Relaxed structures from a DFT study of Sn on La's site in LaAlO3 (R-3c)

They can include metastable forms and reference structures, such as a clean host or a free molecule. Learned potentials proposed many of the starting structures, and made any amorphous part.

A periodic cell (Al16La15O48Sn, charge +1), relaxed in r2SCAN:
80
Lattice="-5.3688 3.0997 8.7405 -5.3688 -3.0997 -8.7405 0 -6.1993 8.7405" pbc="T T T"
Sn -5.368 -3.101 -4.949
O -5.096 -4.575 -3.324
O -6.787 -2.594 -3.315
O -4.221 -2.12 -3.319
Al -5.368 -3.101 -2.08
La -5.355 -6.236 -1.081
O -6.594 -4.081 -1.074
O -3.909 -3.676 -1.076
La -8.087 -1.55 -1.08
O -5.598 -1.56 -1.064
La -2.659 -1.52 -1.081
Al -8.046 -4.669 0.017
Al -2.674 -4.638 0.016
Al -5.385 -0.001 0.017
O -5.152 -7.691 0.946
O -9.454 -0.982 0.956
O -1.495 -0.611 0.955
O -4.127 -5.233 1.077
O -7.842 -3.103 1.071
La -5.371 -3.102 1.122
O -4.135 -0.955 1.078
O -6.828 -5.627 1.188
O -2.446 -3.096 1.178
O -6.823 -0.573 1.188
Al -5.32 -6.26 2.165
Al -8.128 -1.562 2.167
Al -2.654 -1.481 2.166
O -3.864 -6.756 3.228
O -9.286 -2.577 3.231
O -2.954 0.017 3.244
O -6.394 -7.478 3.284
O -5.559 -4.7 3.311
La -2.698 -4.672 3.255
La -8.059 -4.63 3.256
O -3.893 -2.479 3.302
O -6.652 -2.145 3.303
O -1.067 -1.803 3.286
O -8.639 -0.031 3.291
La -5.346 -0.004 3.256
Al -2.719 -7.719 4.351
Al -10.693 -3.088 4.352
Al -5.368 -3.102 4.381
Al -2.694 1.502 4.354
O -7.811 -6.231 5.39
O -2.515 -6.194 5.448
O -1.433 -3.641 5.398
O -6.864 0.582 5.399
La -5.363 -6.133 5.495
O -9.479 -4.02 5.456
O -4.103 -3.996 5.48
O -6.776 -3.747 5.48
La -7.996 -1.597 5.495
O -5.225 -1.551 5.469
La -2.753 -1.583 5.492
O -4.111 0.923 5.458
Al -8.046 -4.667 6.542
Al -2.676 -4.639 6.542
Al -5.385 -0.002 6.542
O -9.308 -5.605 7.568
O -3.948 -5.585 7.634
O -1.236 -5.266 7.57
O -8.224 -3.099 7.641
O -3.935 -0.639 7.634
O -5.563 1.551 7.58
O -6.638 -5.295 7.654
La -5.366 -3.104 7.687
O -2.839 -3.112 7.662
O -6.63 -0.916 7.651
La -8.083 -4.66 9.813
La -2.667 -4.679 9.816
O -5.168 -4.642 9.813
O -6.806 -2.499 9.82
O -4.13 -2.152 9.821
La -5.353 0.028 9.813
Al -5.369 -3.102 10.905
O -6.624 -4.096 11.994
O -3.884 -3.699 11.994
O -5.6 -1.525 12
La -5.37 -3.102 14.198
Al -5.368 -3.1 17.473

A periodic cell (Al16La15O48Sn, charge -1), relaxed in r2SCAN:
80
Lattice="-5.3688 3.0997 8.7405 -5.3688 -3.0997 -8.7405 0 -6.1993 8.7405" pbc="T T T"
Al -5.368 -3.1 -8.734
Sn -5.364 -3.109 -5.441
Al -8.043 -1.556 -4.379
Al -2.69 -1.555 -4.378
O -5.213 -4.675 -3.247
O -6.808 -2.442 -3.242
O -4.08 -2.176 -3.243
Al -5.368 -3.101 -2.194
La -5.37 -6.2 -1.094
O -6.635 -4.017 -1.094
O -3.949 -3.742 -1.092
La -8.053 -1.552 -1.095
O -5.526 -1.557 -1.085
La -2.679 -1.552 -1.096
Al -5.365 -0.001 -0.003
O -5.213 -7.714 1.04
O -9.441 -0.918 1.044
O -1.444 -0.66 1.044
O -6.794 -5.557 1.089
O -4.109 -5.276 1.094
O -7.886 -3.097 1.087
La -5.37 -3.104 1.09
O -2.526 -3.105 1.082
O -4.108 -0.918 1.093
O -6.78 -0.634 1.094
Al -5.366 -6.211 2.186
Al -8.061 -1.547 2.186
Al -2.674 -1.549 2.187
O -6.657 -7.068 3.272
O -3.925 -6.805 3.272
La -8.046 -4.661 3.273
O -5.529 -4.65 3.278
La -2.68 -4.643 3.274
O -9.305 -2.495 3.269
O -3.955 -2.47 3.268
O -6.631 -2.194 3.275
O -1.295 -2.245 3.275
O -8.162 -0.006 3.28
La -5.377 0 3.273
O -2.877 -0.007 3.279
Al -5.369 -3.102 4.37
Al -0.003 -3.094 4.362
La -5.371 -6.227 5.442
La -8.074 -1.541 5.444
La -2.664 -1.544 5.441
O -7.895 -6.191 5.457
O -2.516 -6.198 5.453
O -9.475 -4.014 5.457
O -4.11 -4.022 5.461
O -6.793 -3.723 5.466
O -1.423 -3.74 5.468
O -5.194 -1.549 5.455
O -6.784 0.635 5.462
O -4.104 0.918 5.46
Al -2.687 -4.655 6.553
Al -8.053 -4.648 6.553
Al -5.365 -0.005 6.552
O -9.32 -5.566 7.632
O -3.945 -5.575 7.64
O -6.629 -5.286 7.645
O -1.264 -5.293 7.637
O -8.221 -3.106 7.65
La -5.367 -3.101 7.647
O -6.63 -0.924 7.641
O -3.945 -0.639 7.643
O -5.524 1.543 7.641
O -2.85 -3.107 7.652
Al -8.054 -1.556 8.737
Al -2.687 -1.55 8.738
La -8.079 -4.669 9.848
O -5.192 -4.646 9.823
O -6.796 -2.474 9.831
O -4.112 -2.172 9.834
La -5.369 0.025 9.849
La -2.659 -4.67 9.851
Al -5.368 -3.103 10.92
O -6.626 -4.018 12.013
O -3.95 -3.74 12.015
O -5.53 -1.563 12.022
La -5.369 -3.103 14.2

A periodic cell (Al16La15O48Sn, atomic moments summing to 0.9 μB), relaxed in r2SCAN:
80
Lattice="-5.3688 3.0997 8.7405 -5.3688 -3.0997 -8.7405 0 -6.1993 8.7405" pbc="T T T"
Al -5.368 -3.1 -8.73
Sn -5.371 -3.111 -5.066
O -5.148 -4.595 -3.336
O -6.78 -2.534 -3.32
O -4.175 -2.155 -3.325
Al -5.368 -3.1 -2.135
La -5.363 -6.231 -1.083
O -6.61 -4.057 -1.1
O -3.924 -3.706 -1.102
O -5.567 -1.558 -1.089
La -8.078 -1.546 -1.082
La -2.658 -1.53 -1.083
Al -5.372 -0.001 0.005
O -5.197 -7.691 0.984
O -9.436 -0.941 0.999
O -1.471 -0.648 0.996
O -6.819 -5.577 1.14
O -4.127 -5.25 1.077
O -7.86 -3.092 1.068
La -5.373 -3.101 1.108
O -2.492 -3.111 1.13
O -4.12 -0.944 1.079
O -6.789 -0.601 1.141
Al -5.351 -6.234 2.178
Al -8.089 -1.55 2.179
Al -2.663 -1.521 2.178
O -3.887 -6.782 3.236
O -9.295 -2.545 3.241
O -6.542 -7.232 3.292
O -5.539 -4.671 3.297
La -2.696 -4.663 3.257
La -8.05 -4.636 3.259
O -3.926 -2.478 3.286
O -6.636 -2.179 3.285
O -1.204 -2.051 3.294
O -8.354 -0.03 3.305
La -5.357 -0.009 3.258
O -2.92 0.009 3.253
Al -2.696 -7.741 4.349
Al -10.723 -3.099 4.349
Al -5.368 -3.103 4.375
Al -2.686 1.533 4.35
O -7.858 -6.213 5.437
O -2.524 -6.196 5.441
O -1.425 -3.688 5.446
O -6.824 0.617 5.45
La -5.372 -6.167 5.465
O -9.478 -4.009 5.453
O -4.105 -4.002 5.474
O -6.782 -3.74 5.473
La -8.017 -1.573 5.467
La -2.72 -1.574 5.466
O -5.217 -1.548 5.459
O -4.104 0.919 5.454
Al -8.052 -4.655 6.549
Al -2.682 -4.649 6.548
Al -5.372 -0.003 6.549
O -9.317 -5.578 7.602
O -3.95 -5.584 7.63
O -1.255 -5.291 7.601
O -8.224 -3.1 7.642
O -3.935 -0.641 7.63
O -5.531 1.544 7.615
O -6.636 -5.289 7.654
La -5.368 -3.1 7.682
O -2.844 -3.116 7.665
O -6.626 -0.92 7.652
Al -2.684 -1.558 8.745
Al -8.049 -1.55 8.744
La -8.097 -4.677 9.842
La -2.644 -4.681 9.843
O -5.166 -4.644 9.818
O -6.81 -2.498 9.829
O -4.128 -2.149 9.83
La -5.363 0.045 9.84
Al -5.369 -3.102 10.912
O -6.611 -4.068 12.006
O -3.915 -3.704 12.006
O -5.58 -1.55 12.014
La -5.372 -3.102 14.204

A periodic cell (Al16La15O48Sn, charge +1), relaxed in r2SCAN:
80
Lattice="-5.3688 3.0997 8.7405 -5.3688 -3.0997 -8.7405 0 -6.1993 8.7405" pbc="T T T"
Sn -5.413 -3.117 -5.457
O -4.316 -2.508 -3.752
O -6.896 -2.506 -3.154
O -5.417 -4.788 -3.094
Al -5.397 -3.164 -2.193
O -3.851 -3.739 -1.21
O -5.281 -1.532 -1.228
La -5.352 -6.208 -1.088
La -8.036 -1.621 -1.128
La -2.656 -1.505 -1.028
O -6.573 -3.891 -0.876
Al -5.394 -9.259 0.026
Al -8.058 -4.651 0.026
Al -5.367 -0.017 -0.013
O -5.405 -7.617 0.902
O -6.889 -0.769 0.914
O -4.152 -5.266 1.002
O -1.524 -0.586 1.01
La -5.348 -3.108 1.098
O -2.556 -3.072 1.148
O -8.232 -3.034 1.104
O -4.19 -0.913 1.174
O -6.873 -5.445 1.328
O -9.675 -0.605 1.585
Al -5.326 -6.243 2.15
Al -2.693 -1.505 2.197
Al -8.027 -1.537 2.257
O -3.81 -6.982 3.034
O -6.53 -2.37 3.108
O -6.407 -7.458 3.308
La -2.704 -4.745 3.26
La -8.065 -4.583 3.316
O -1.033 -1.882 3.252
O -7.771 -0.024 3.304
La -5.338 -0.007 3.283
O -2.855 -0.029 3.31
O -5.355 -4.81 3.389
O -3.832 -2.5 3.379
O -9.183 -2.353 3.525
Al -8.03 1.511 4.318
Al -10.696 -3.082 4.424
Al -5.351 -3.133 4.385
Al -2.697 1.48 4.38
O -1.51 -3.87 5.255
O -2.873 -6.279 5.45
O -7.932 -6.229 5.4
O -6.83 -3.782 5.385
O -5.393 -1.509 5.402
O -4.195 0.913 5.418
La -5.375 -6.223 5.475
La -2.695 -1.619 5.469
La -8.006 -1.542 5.517
O -9.52 -4.036 5.583
O -4.159 -3.913 5.63
O -6.897 0.758 5.679
Al -8.027 -4.676 6.562
Al -2.691 -4.673 6.55
Al -5.368 -0.009 6.588
O -1.208 -5.45 7.443
O -6.56 -5.358 7.543
O -3.884 -0.778 7.502
O -8.075 -3.123 7.674
La -5.371 -3.114 7.656
O -2.567 -3.12 7.67
O -9.221 -5.6 7.772
O -3.885 -5.46 7.801
O -6.556 -0.89 7.762
O -5.29 1.492 7.829
Al -8.026 -1.544 8.752
O -4.16 -2.295 9.697
La -8.007 -4.681 9.802
La -2.692 -4.606 9.846
La -5.368 -0.01 9.846
O -5.395 -4.692 9.883
O -6.831 -2.421 9.944
Al -5.353 -3.091 10.932
O -3.836 -3.75 11.924
O -5.353 -1.436 11.951
O -6.528 -3.873 12.2
La -5.352 -3.104 14.212

A periodic cell (Al16La15O48Sn, charge +1), relaxed in r2SCAN:
80
Lattice="-5.3688 3.0997 8.7405 -5.3688 -3.0997 -8.7405 0 -6.1993 8.7405" pbc="T T T"
Sn -5.595 -3.245 -5.278
O -5.111 -4.523 -3.458
O -6.674 -2.533 -3.447
O -4.051 -2.084 -3.122
Al -5.352 -3.091 -2.18
O -6.688 -4.048 -1.205
La -5.356 -6.225 -1.058
O -4.02 -3.786 -1.052
La -8.067 -1.545 -1.102
La -2.715 -1.535 -1.134
O -5.606 -1.591 -1.029
Al -2.684 -4.636 0.005
O -9.297 -0.911 0.853
O -5.052 -7.649 0.953
O -3.935 -0.824 0.981
O -6.746 -5.582 1.077
O -7.811 -3.1 1.065
La -5.379 -3.099 1.088
O -2.433 -3.016 1.078
O -4.046 -5.205 1.181
O -6.692 -0.613 1.298
O -1.103 -0.543 1.491
Al -5.325 -6.23 2.178
Al -8.136 -1.552 2.165
Al -2.693 -1.535 2.215
O -9.459 -2.541 3.078
O -4.077 -2.457 3.15
O -6.501 -7.418 3.17
O -5.654 -4.673 3.302
La -8.088 -4.601 3.252
La -2.701 -4.644 3.27
O -8.794 -0.004 3.283
La -5.349 -0.012 3.291
O -2.947 -0.038 3.322
O -3.949 -6.699 3.356
O -6.808 -2.155 3.413
O -1.335 -2.113 3.44
Al -2.763 -7.728 4.364
Al -5.396 -3.101 4.375
Al -2.689 1.516 4.356
O -6.778 0.602 5.325
O -7.807 -6.212 5.375
La -5.36 -6.168 5.437
O -3.993 -3.961 5.357
O -9.36 -3.929 5.362
O -5.175 -1.544 5.45
O -2.433 -6.174 5.457
La -8.047 -1.569 5.488
La -2.73 -1.606 5.523
O -6.686 -3.762 5.588
O -1.291 -3.728 5.612
O -4.045 0.916 5.555
Al -8.053 -4.662 6.54
Al -2.682 -4.657 6.571
Al -5.395 -0.008 6.553
O -9.447 -5.565 7.448
O -4.082 -5.543 7.509
O -6.716 -0.917 7.559
O -6.765 -5.376 7.736
O -8.25 -3.13 7.685
La -5.394 -3.122 7.669
O -2.895 -3.125 7.678
O -4.019 -0.67 7.707
O -5.643 1.53 7.678
O -1.405 -5.376 7.818
Al -5.379 -6.191 8.745
Al -2.682 -1.564 8.748
Al -10.691 -6.18 8.764
La -8.048 -4.661 9.826
La -2.68 -4.653 9.837
O -5.166 -4.618 9.785
O -6.735 -2.415 9.788
La -5.359 -0.002 9.785
O -4.052 -2.174 9.916
Al -5.379 -3.111 10.915
O -6.719 -4.114 11.909
O -3.963 -3.767 12.044
O -5.613 -1.603 12.073
Al -5.358 -0.014 13.104
La -5.373 -3.105 14.192

A periodic cell (Al16La15O48Sn, atomic moments summing to 0.9 μB), relaxed in r2SCAN:
80
Lattice="-5.3688 3.0997 8.7405 -5.3688 -3.0997 -8.7405 0 -6.1993 8.7405" pbc="T T T"
Sn -5.446 -3.134 -5.86
Al -8.03 -1.583 -4.375
Al -2.707 -1.561 -4.377
O -5.197 -4.691 -3.2
O -6.836 -2.44 -3.18
O -4.06 -2.147 -3.195
Al -5.357 -3.102 -2.211
La -5.358 -6.174 -1.108
O -6.609 -4.022 -1.054
O -3.926 -3.742 -1.081
La -8.022 -1.573 -1.113
La -2.696 -1.557 -1.12
O -5.509 -1.574 -1.049
Al -8.046 -4.651 -0.004
Al -5.367 -0.003 -0.008
O -5.163 -7.744 1.06
O -6.804 -5.564 1.142
O -4.111 -5.247 1.103
O -7.934 -3.067 1.061
La -5.376 -3.103 1.083
O -2.47 -3.055 1.076
O -4.11 -0.903 1.116
O -6.823 -0.615 1.082
O -9.555 -0.882 1.195
O -1.41 -0.524 1.152
Al -5.343 -6.214 2.186
Al -8.053 -1.551 2.205
Al -2.695 -1.539 2.195
O -6.558 -7.3 3.227
O -3.893 -6.805 3.249
O -6.582 -2.198 3.226
O -1.145 -2.052 3.233
O -5.55 -4.709 3.329
La -2.679 -4.681 3.284
La -8.049 -4.63 3.285
O -9.245 -2.52 3.311
O -3.893 -2.535 3.275
O -8.225 -0.009 3.294
La -5.373 0.005 3.287
O -2.919 -0.043 3.329
Al -10.709 -3.065 4.372
Al -5.36 -3.107 4.372
La -5.349 -6.259 5.443
O -7.851 -6.167 5.375
O -2.518 -6.178 5.434
O -1.45 -3.705 5.403
La -8.09 -1.513 5.437
O -5.185 -1.518 5.412
O -9.498 -4.036 5.493
O -4.132 -4.012 5.498
O -6.815 -3.676 5.46
La -2.65 -1.53 5.451
O -6.783 0.655 5.47
O -4.116 0.97 5.48
Al -8.039 -4.654 6.541
Al -2.678 -4.646 6.54
Al -5.363 0 6.546
O -9.274 -5.629 7.634
O -6.606 -5.308 7.601
O -1.226 -5.292 7.599
La -5.364 -3.106 7.606
O -6.617 -0.944 7.631
O -3.93 -0.659 7.612
O -3.919 -5.584 7.655
O -8.214 -3.132 7.682
O -2.807 -3.118 7.662
O -5.536 1.516 7.707
Al -8.043 -1.548 8.739
La -8.028 -4.648 9.835
O -5.229 -4.636 9.803
La -2.723 -4.614 9.81
O -6.793 -2.444 9.846
O -4.111 -2.185 9.808
La -5.352 -0.04 9.818
Al -5.362 -3.095 10.912
O -6.604 -4.023 12.015
O -3.907 -3.743 11.973
O -5.523 -1.534 12.009
La -5.372 -3.105 14.179
Al -5.358 -3.088 17.423

A periodic cell (Al16La15O48Sn, atomic moments summing to 0.8 μB), relaxed in r2SCAN:
80
Lattice="-5.3688 3.0997 8.7405 -5.3688 -3.0997 -8.7405 0 -6.1993 8.7405" pbc="T T T"
Sn -5.849 -3.101 -5.463
Al -2.729 -1.56 -4.381
Al -5.358 -6.166 -4.347
O -6.687 -2.522 -3.471
O -5.126 -4.702 -3.183
O -3.987 -2.182 -3.124
Al -5.359 -3.111 -2.201
O -6.744 -3.976 -1.188
La -5.375 -6.186 -1.086
La -8.08 -1.531 -1.065
O -5.618 -1.536 -1.14
La -2.712 -1.544 -1.117
O -4.048 -3.718 -0.963
Al -5.359 -9.261 0.02
Al -2.697 -4.633 0.006
O -5.127 -7.667 1.004
O -6.741 -5.54 1.023
O -9.36 -0.884 0.95
O -4.025 -0.891 0.978
O -7.877 -3.087 1.088
La -5.409 -3.096 1.088
O -2.429 -3.05 1.115
O -4.044 -5.24 1.19
O -6.701 -0.67 1.173
O -1.307 -0.548 1.307
Al -5.359 -6.212 2.171
Al -8.098 -1.518 2.203
Al -2.748 -1.546 2.183
O -6.687 -7.22 3.149
O -9.373 -2.493 3.203
O -4.031 -2.463 3.192
O -5.614 -4.683 3.297
La -2.714 -4.668 3.28
La -8.077 -4.61 3.279
O -6.712 -2.215 3.349
O -8.163 0.009 3.283
La -5.443 0.011 3.282
O -2.93 0.008 3.281
O -3.995 -6.78 3.355
O -1.316 -2.047 3.418
Al -5.394 -3.104 4.374
O -7.805 -6.219 5.448
O -9.41 -4.031 5.368
O -4.05 -3.982 5.383
La -8.077 -1.512 5.428
O -6.705 0.693 5.392
La -5.344 -6.207 5.452
O -2.501 -6.182 5.47
O -1.368 -3.733 5.543
La -2.736 -1.571 5.516
O -5.19 -1.534 5.46
O -6.729 -3.74 5.558
O -4.027 0.916 5.579
Al -8.066 -4.642 6.557
Al -2.71 -4.641 6.559
Al -5.397 0.015 6.573
O -9.422 -5.556 7.522
O -4.063 -5.526 7.56
O -6.739 -0.888 7.561
O -6.743 -5.29 7.747
O -8.284 -3.09 7.653
La -5.432 -3.09 7.653
O -2.916 -3.091 7.654
O -4.056 -0.651 7.736
O -5.617 1.556 7.704
O -1.379 -5.308 7.755
Al -5.396 -6.19 8.729
Al -2.71 -1.536 8.745
O -6.732 -2.437 9.748
O -5.188 -4.64 9.843
La -2.733 -4.607 9.791
La -5.339 0.025 9.842
La -8.078 -4.669 9.875
O -4.052 -2.19 9.919
Al -5.394 -3.074 10.928
O -6.708 -3.968 11.953
O -5.619 -1.497 12.005
O -4.03 -3.715 12.107
Al -2.742 -4.632 13.118
La -5.406 -3.085 14.212

A periodic cell (Al40La39O120Sn, charge +1), relaxed in r2SCAN:
200
Lattice="-2.6844 -4.6495 13.1107 8.0532 7.7492 8.7405 -13.4219 1.5498 4.3702" pbc="T T T"
Al 0.003 0 0.016
O -2.971 0.022 3.259
O -1.024 1.822 3.297
O 1.502 2.571 3.268
Sn -0.001 0.002 3.785
Al -2.694 1.508 4.363
Al -8.058 1.56 4.394
O -1.414 0.511 5.419
O 1.146 0.974 5.423
O -2.442 3.071 5.418
O -6.794 0.648 5.485
O -4.099 0.938 5.484
La -5.369 3.108 5.461
O 2.87 3.078 5.502
La 0.009 3.171 5.49
O -9.501 0.982 5.56
Al -5.369 0.003 6.566
Al -0.001 0.002 6.65
Al -2.675 4.65 6.557
Al 2.694 4.657 6.573
O -3.939 -0.639 7.64
O -9.327 3.633 7.626
O -3.939 3.716 7.629
O -6.639 -0.909 7.657
O -1.245 -0.946 7.651
O -9.347 -0.554 7.697
O -11.337 1.53 7.667
La -7.998 1.543 7.651
O -5.517 1.545 7.667
O -0.202 1.549 7.659
La -2.707 1.559 7.685
O 1.42 3.73 7.651
O -6.633 4.007 7.651
O -1.263 4.019 7.653
O 4.11 4.045 7.701
La 5.384 6.213 7.653
Al -2.687 -1.554 8.746
Al -10.771 3.131 8.738
Al -5.371 3.102 8.749
Al -8.054 -1.543 8.753
Al -0.007 3.104 8.753
O 6.564 7.132 9.729
O -1.428 -2.454 9.842
O -4.12 -2.176 9.822
O -2.527 0.014 9.819
O -13.155 0.075 9.787
O -9.549 2.122 9.786
O -4.116 2.182 9.848
O 1.258 2.179 9.834
O -6.815 2.471 9.83
O -1.433 2.482 9.845
O -5.201 4.649 9.83
La -8.047 4.659 9.841
La -2.681 4.66 9.845
O 0.171 4.656 9.832
La 2.686 4.654 9.843
O -1.42 6.839 9.84
O 3.922 6.79 9.832
La -10.684 -0.046 9.861
O -7.884 -0.009 9.859
La -5.368 -0.008 9.857
La -0.009 -0.002 9.874
O 1.252 7.13 9.853
Al -5.366 -3.101 10.926
Al -8.058 1.546 10.926
Al 2.677 1.543 10.933
Al -2.685 1.551 10.94
Al -5.37 6.204 10.922
Al -0.002 6.198 10.935
Al 5.393 6.265 10.924
O -3.931 -3.727 11.981
La -8.038 -1.561 12.038
La -2.684 -1.569 12.025
O -0.161 -1.557 12.033
O -10.905 -1.545 12.022
O -5.525 -1.547 12.026
O -9.308 0.634 12.03
O 1.421 0.631 12.024
O -11.982 0.947 12.024
O -6.618 0.936 12.023
O -1.25 0.919 12.009
O -8.251 3.113 11.986
La -5.369 3.108 12.031
O -2.858 3.094 12.036
La 0.002 3.101 12.027
O 2.537 3.102 12.02
O -6.638 5.287 12.016
O -1.252 5.265 12.01
O -3.944 5.568 12.022
O 1.447 5.559 12.013
La 2.661 7.748 12.015
O -5.545 7.754 11.983
La -2.696 7.757 12.022
O -3.93 0.614 12.053
La -10.722 3.115 12.05
O 4.196 5.271 12.066
O -0.175 7.739 12.068
Al -10.736 0.002 13.123
Al -5.37 -0.009 13.13
Al -0.004 0.001 13.121
Al 2.69 4.645 13.12
Al -8.04 4.659 13.126
Al -2.679 4.652 13.116
O -2.469 -3.049 14.099
O -4.087 8.317 14.099
La -10.736 -3.097 14.214
O -7.874 -3.104 14.216
La -5.341 -3.134 14.201
O -9.484 -0.923 14.217
O -12.168 -0.626 14.205
O -6.817 -0.615 14.188
O -1.448 -0.592 14.203
O -10.575 1.549 14.211
La -8.061 1.542 14.196
O -5.194 1.543 14.221
La -2.687 1.548 14.204
La 2.676 1.545 14.214
O 0.169 1.555 14.204
O -6.796 3.696 14.169
O -1.422 3.727 14.203
O 3.933 3.732 14.222
O -9.473 4.01 14.206
O -4.107 4.031 14.22
O 1.259 4.018 14.206
La -5.348 6.24 14.197
O -2.469 6.202 14.197
La 0.001 6.202 14.211
O 2.83 6.206 14.207
La 5.303 6.174 14.227
O -4.148 -0.971 14.297
O -7.82 6.187 14.301
Al -13.423 -1.553 15.299
Al -8.035 -1.551 15.297
Al -2.639 -1.599 15.294
Al -5.382 3.124 15.289
Al -0.005 3.102 15.293
Al -2.752 7.736 15.293
O -14.676 -2.485 16.353
O -9.283 -2.474 16.402
O -11.988 -2.198 16.385
O -6.535 -2.141 16.366
O -2.91 -0.059 16.433
La -10.736 -0.003 16.4
O -8.206 -0.004 16.4
La 0.006 0.029 16.385
La -5.393 0.059 16.382
O -6.646 2.206 16.388
O -1.288 2.173 16.377
O -9.327 2.452 16.398
O -3.975 2.479 16.411
O 1.407 2.462 16.397
La -8.089 4.602 16.387
La -2.671 4.628 16.383
La 2.671 4.642 16.406
O 5.203 4.643 16.392
O -5.616 4.712 16.361
O -0.173 4.666 16.384
O -3.9 6.713 16.366
O -6.431 7.503 16.407
Al 2.68 1.542 17.487
Al -8.058 1.55 17.49
Al -2.696 1.551 17.492
Al -5.326 6.215 17.471
O -6.806 5.652 18.525
La -13.461 -1.553 18.571
O -10.546 -1.531 18.553
O -12.169 0.631 18.587
O -6.779 0.629 18.57
O -1.413 0.64 18.572
O -9.471 0.929 18.591
O -4.103 0.928 18.597
O 1.262 0.907 18.585
O -7.88 3.115 18.569
La -5.369 3.101 18.585
O -2.519 3.102 18.578
La -0.001 3.097 18.592
O 2.838 3.096 18.57
O -4.131 5.284 18.595
O 1.259 5.28 18.579
O -1.42 5.553 18.581
Al -10.746 -0.016 19.665
Al -2.685 4.642 19.676
Al -8.061 4.655 19.665
O -6.619 4.029 20.729
O -10.921 1.522 20.773
O -5.539 1.549 20.763
La -8.059 1.552 20.764
La -2.686 1.562 20.779
O -0.184 1.559 20.759
O -9.323 3.718 20.752
O -3.944 3.729 20.761
O 1.425 3.735 20.767
O -1.261 4.021 20.774
La -5.371 6.177 20.791
Al -5.369 3.098 21.851
Al 0.001 3.097 21.862
O -9.476 2.171 22.929
O -6.791 2.472 22.935
O -5.202 4.665 22.916
La -8.06 4.649 22.964
